Relaxed structures: Sc3Ir2In3

The outermost plane of Sc on both faces of a (10-10) film of Sc3Ir2In3 was replaced by Mg, Y or Hf. The film has 16 atoms in its cell. They relaxed, at the in-plane lattice that an earlier step gave it.

A (10-10) film of Sc3Ir2In3, about 13 Å thick (on the ordered crystal's own axes), relaxed in PBEsol:
16
Lattice="7.396 0 0 0 3.2589 0 0 0 24.7923" pbc="T T F"
Sc 5.653 0 6.665
Ir 0.142 1.629 7.217
In 2.858 1.629 7.216
In 5.315 1.629 9.19
Sc 0.486 0 9.274
In 2.72 1.629 10.647
Ir 7.271 1.629 11.353
Sc 5.138 0 11.882
Sc 1.44 0 12.911
Ir 3.573 1.629 13.439
In 6.418 1.629 14.145
Sc 4.184 0 15.518
In 1.617 1.629 15.602
Ir 3.84 1.629 17.576
In 6.556 1.629 17.576
Sc 1.955 0 18.127

A (10-10) film of Sc3Ir2In3, about 13 Å thick (on the ordered crystal's own axes), relaxed in r2SCAN:
16
Lattice="7.396 0 0 0 3.2589 0 0 0 24.7923" pbc="T T F"
Sc 5.729 0 6.544
In 2.914 1.629 6.883
Ir 0.23 1.629 7.151
In 5.251 1.629 9.099
Sc 0.459 0 9.229
In 2.688 1.629 10.643
Ir 7.222 1.629 11.318
Sc 5.092 0 11.872
Sc 1.394 0 12.92
Ir 3.524 1.629 13.474
In 6.386 1.629 14.149
Sc 4.157 0 15.563
In 1.553 1.629 15.693
Ir 3.928 1.629 17.641
In 6.612 1.629 17.909
Sc 2.031 0 18.249

A (10-10) film of Sc3Ir2In3, about 13 Å thick (on the ordered crystal's own axes), with Mg for the outermost Sc, relaxed in PBEsol:
16
Lattice="7.396 0 0 0 3.2589 0 0 0 24.4619" pbc="T T F"
Mg 5.425 0 6.493
In 2.734 1.629 7.04
Ir 0.063 1.629 7.08
Sc 0.566 0 9.041
In 5.407 1.629 9.058
In 2.81 1.629 10.461
Ir 7.349 1.629 11.183
Sc 5.231 0 11.762
Sc 1.533 0 12.7
Ir 3.651 1.629 13.279
In 6.508 1.629 14
Sc 4.264 0 15.421
In 1.709 1.629 15.404
Ir 3.761 1.629 17.382
In 6.432 1.629 17.422
Mg 1.727 0 17.969

A (10-10) film of Sc3Ir2In3, about 13 Å thick (on the ordered crystal's own axes), with Mg for the outermost Sc, relaxed in r2SCAN:
16
Lattice="7.396 0 0 0 3.2589 0 0 0 24.4619" pbc="T T F"
Mg 5.448 0 6.421
In 2.747 1.629 6.855
Ir 0.088 1.629 6.998
Sc 0.567 0 8.98
In 5.386 1.629 9.001
In 2.8 1.629 10.453
Ir 7.333 1.629 11.148
Sc 5.214 0 11.757
Sc 1.516 0 12.704
Ir 3.635 1.629 13.314
In 6.498 1.629 14.009
Sc 4.265 0 15.481
In 1.688 1.629 15.46
Ir 3.786 1.629 17.464
In 6.445 1.629 17.607
Mg 1.75 0 18.041

A (10-10) film of Sc3Ir2In3, about 13 Å thick (on the ordered crystal's own axes), with Y for the outermost Sc, relaxed in PBEsol:
16
Lattice="7.396 0 0 0 3.2589 0 0 0 24.4619" pbc="T T F"
Y 5.678 0 6.239
In 2.875 1.629 6.886
Ir 0.238 1.629 7.099
In 5.285 1.629 8.963
Sc 0.464 0 9.136
In 2.698 1.629 10.494
Ir 7.237 1.629 11.201
Sc 5.109 0 11.689
Sc 1.411 0 12.773
Ir 3.539 1.629 13.261
In 6.396 1.629 13.968
Sc 4.162 0 15.325
In 1.587 1.629 15.499
Ir 3.936 1.629 17.363
In 6.573 1.629 17.576
Y 1.98 0 18.223

A (10-10) film of Sc3Ir2In3, about 13 Å thick (on the ordered crystal's own axes), with Y for the outermost Sc, relaxed in r2SCAN:
16
Lattice="7.396 0 0 0 3.2589 0 0 0 24.4619" pbc="T T F"
Y 5.785 0 6.135
In 2.931 1.629 6.538
Ir 0.345 1.629 7.046
In 5.209 1.629 8.876
Sc 0.42 0 9.103
In 2.655 1.629 10.487
Ir 7.182 1.629 11.176
Sc 5.058 0 11.672
Sc 1.36 0 12.79
Ir 3.484 1.629 13.286
In 6.353 1.629 13.975
Sc 4.118 0 15.359
In 1.511 1.629 15.586
Ir 4.043 1.629 17.416
In 6.629 1.629 17.924
Y 2.087 0 18.327

A (10-10) film of Sc3Ir2In3, about 13 Å thick (on the ordered crystal's own axes), with Hf for the outermost Sc, relaxed in PBEsol:
16
Lattice="7.396 0 0 0 3.2589 0 0 0 24.4619" pbc="T T F"
Hf 5.719 0 6.522
In 2.936 1.629 6.796
Ir 0.222 1.629 6.977
In 5.246 1.629 9.02
Sc 0.463 0 9.088
In 2.674 1.629 10.523
Ir 7.234 1.629 11.15
Sc 5.09 0 11.707
Sc 1.392 0 12.755
Ir 3.536 1.629 13.312
In 6.372 1.629 13.939
Sc 4.161 0 15.374
In 1.548 1.629 15.442
Ir 3.92 1.629 17.485
In 6.634 1.629 17.666
Hf 2.021 0 17.94

A (10-10) film of Sc3Ir2In3, about 13 Å thick (on the ordered crystal's own axes), with Hf for the outermost Sc, relaxed in r2SCAN:
16
Lattice="7.396 0 0 0 3.2589 0 0 0 24.4619" pbc="T T F"
Hf 5.768 0 6.431
In 2.982 1.629 6.574
Ir 0.285 1.629 6.901
In 5.2 1.629 8.95
Sc 0.449 0 9.044
In 2.647 1.629 10.52
Ir 7.198 1.629 11.119
Sc 5.055 0 11.694
Sc 1.357 0 12.768
Ir 3.5 1.629 13.343
In 6.345 1.629 13.942
Sc 4.147 0 15.418
In 1.502 1.629 15.512
Ir 3.983 1.629 17.56
In 6.68 1.629 17.888
Hf 2.07 0 18.031
